Computed properties of In2Ga8As5Sb5 (Cm)

The starting structure is that of InGa4Sb5 (R3m), with half of the Sb replaced by As in one ordered arrangement.

PBEsol: plane-wave DFT, gave the structure
PET-OMat-S: machine-learned potential, relaxed for itself

Computing times, on virtual CPUs of a shared Intel Xeon (Granite Rapids) server
Method | k-points | One run
PBEsol | 5×3×1 | 3.1 min on 2 CPUs
r2SCAN | 5×3×1 | 1.8 min on 2 CPUs
PET-OMat-S | n/a | under 1 s on 1 CPU
One run is the wall time to compute the 20-atom cell from scratch, at fixed geometry with those k-points, plus any analysis of its bands, orbitals and charges, which differs between methods.

Property | PBEsol | PET-OMat-S
Formation energy (eV/atom) | −0.168 | −0.200
Volume per atom (Å³) | 26.71 | 28.05
Bulk modulus (GPa) | n/a | 48

It has no band gap in PBEsol.

At 0 K, PET-OMat-S finds no imaginary vibration in a supercell of 40 atoms.

The crystal is monoclinic (Cm). Its primitive cell in fractional coordinates:
a, b, c = 4.232, 7.321, 17.415 Å; α, β, γ = 94.09°, 96.98°, 90°
Ga 0.5074 0.5033 0.0149
Ga 0.1039 0.6909 0.2078
Ga 0.7007 0.8857 0.4015
Ga 0.7989 0.6134 0.5979
Ga 0.0019 0.0031 0.0038
Ga 0.6006 0.2145 0.2012
Ga 0.1994 0.4146 0.3988
Ga 0.2965 0.0835 0.5929
As 0.5794 0.5299 0.1588
As 0.1761 0.7251 0.3522
As 0.7731 0.9203 0.5462
As 0.8694 0.6254 0.7387
As 0.3681 0.1179 0.7362
In 0.3966 0.797 0.7932
In 0.8948 0.298 0.7897
Sb 0.4774 0.8217 0.9548
Sb 0.0773 0.0242 0.1545
Sb 0.6761 0.2244 0.3521
Sb 0.2748 0.4258 0.5497
Sb 0.9775 0.3313 0.9551

In has 3 As at 2.60 to 2.63 and 1 Sb at 2.79 to 2.85 Å.